Ba2CaPbTi4O12 (Fmm2)

Ba2CaPbTi4O12 was modelled from BaSrTi2O6 (Pmm2; itself made from BaTiO3 by substitution) by replacing Sr by Pb, then replacing 50% of the Pb by Ca in an ordered pattern.

Method
We optimised the atoms and lattice with plane-wave HSE06 in our DFT code, keeping the symmetry. We then ran G0W0@r2SCAN (VASP) on the result. For comparison we relaxed it with r2SCAN (our DFT code).

Computing times, on virtual CPUs of a shared Intel Xeon server
Method | k-points | One run
HSE06 (our DFT code) | 4×4×4 | 7.4 min on 8 CPUs
r2SCAN (our DFT code) | 4×4×4 | 1.8 min on 2 CPUs
OFR2 (VASP) | 4×4×4 | not given
r2SCAN+rVV10 (our DFT code) | 4×4×4 | 2.2 min on 2 CPUs
HISS (our DFT code) | 3×3×3 | 2.8 min on 16 CPUs
G0W0@r2SCAN (VASP) | 2×2×2 | not given
evGW0@r2SCAN (VASP) | 2×2×2 | not given
One run is the wall time to compute the 20-atom cell from scratch, at fixed geometry with those k-points, plus any analysis of its bands, orbitals and charges, which differs between methods. Semilocal runs correct the energies, forces and stresses of HISS (our DFT code) for a coarse k-mesh, and a single run's time leaves them out.

A machine-learned potential finds that this structure, once disturbed, distorts and gains at least 16 meV per atom. The G0W0@r2SCAN gap is rough, as its basis and k-mesh aren't fully converged. Spin-orbit coupling is left out of the properties listed below, though the crystal holds Pb.

Structure
data_Ba2CaPbTi4O12
_symmetry_space_group_name_H-M 'Fmm2'
_symmetry_Int_Tables_number 42
_cell_length_a 7.791
_cell_length_b 11.236
_cell_length_c 11.383
_cell_angle_alpha 90
_cell_angle_beta 90
_cell_angle_gamma 90
loop_
_atom_site_label
_atom_site_fract_x
_atom_site_fract_y
_atom_site_fract_z
O1 0.2444 0.1227 0.1336
O2 0 0 0.7633
O3 0 0 0.2671
O4 0.2555 0.1249 0.3873
O5 0 0.251 0.0069
Ti1 0.2507 0 0.237
Ti2 0.25 0.25 0.4938
Ca1 0 0 0.9741
Pb1 0 0 0.4791
Ba1 0 0.2505 0.2486

Stability
At 0 K, PBEsol in our DFT code finds it unstable, with imaginary vibration at the zone centre (down to 36i cm⁻¹).

Properties
Band gap (eV): HSE06 gives 3.69, G0W0@r2SCAN gives 4.04, r2SCAN gives 2.71
Formation energy (eV/atom): HSE06 gives −3.008, r2SCAN gives −3.180
Volume per atom (Å³): HSE06 gives 12.46, r2SCAN gives 12.53
Harmonic-mean electron mass (m_e): HSE06 gives 0.787, r2SCAN gives 0.822

The self-consistent evGW0@r2SCAN in the program VASP gives a band gap of 4.48 eV.